Trigonal ZnCdGaIn3O8 from first principles

This crystal was built from Zn2GaAl3O8 (R-3m; itself made from ZnAl2O4 by substitution) by replacing 50% of the Zn by Cd in an ordered pattern, then replacing Al by In.

Method
Structure relaxed by r2SCAN in our DFT code. Also run on that structure: the hybrid PBE0+D3(BJ)-ATM (our DFT code). Relaxed separately: PBEsol (our DFT code).

Computing times, on virtual CPUs of a shared Intel Xeon (Granite Rapids) server
Method | k-points | One run
r2SCAN (our DFT code) | 5×5×5 | 2 min on 1 CPU
r2SCAN (VASP) | 5×5×5 | not given
PBEsol (our DFT code) | 5×5×5 | 82 s on 1 CPU
r2SCAN+D3(BJ) (our DFT code) | 5×5×5 | 48 s on 1 CPU
PBE0+D3(BJ)-ATM (our DFT code) | 3×3×3 | 4.6 min on 1 CPU
One run is the wall time to compute the 14-atom cell from scratch, at fixed geometry with those k-points, plus any analysis of its bands, orbitals and charges, which differs between methods.

Structure
data_ZnCdGaIn3O8
_symmetry_space_group_name_H-M 'R3m'
_symmetry_Int_Tables_number 160
_cell_length_a 6.357
_cell_length_b 6.357
_cell_length_c 15.244
_cell_angle_alpha 90
_cell_angle_beta 90
_cell_angle_gamma 120
loop_
_atom_site_label
_atom_site_fract_x
_atom_site_fract_y
_atom_site_fract_z
O1 0.0464 0.5232 0.2475
O2 0 0 0.2566
O3 0.181 0.362 0.0862
O4 0 0 0.7371
In1 0.0008 0.5004 0.0002
Cd1 0 0 0.8773
Zn1 0 0 0.1264
Ga1 0 0 0.5008

Zn has 4 O at 1.98 to 2.08 Å; Cd has 4 O at 2.14 to 2.17 Å; In has 6 O at 2.13 to 2.19 Å.

Stability
At 0 K, PBEsol finds no imaginary vibration at the zone centre.

Properties
Property | r2SCAN | PBE0+D3(BJ)-ATM | PBEsol
Band gap (eV) | 1.81 | 3.52 | 1.19
Formation energy (eV/atom) | −1.748 | n/a | −1.569
Volume per atom (Å³) | 12.70 | n/a | 12.69
Bulk modulus (GPa) | n/a | n/a | 149
Harmonic-mean electron mass (m_e) | 0.212 | n/a | 0.175
Shear modulus (GPa) | n/a | n/a | 53

In r2SCAN the gap is nearly direct; the valence edge is mainly O p.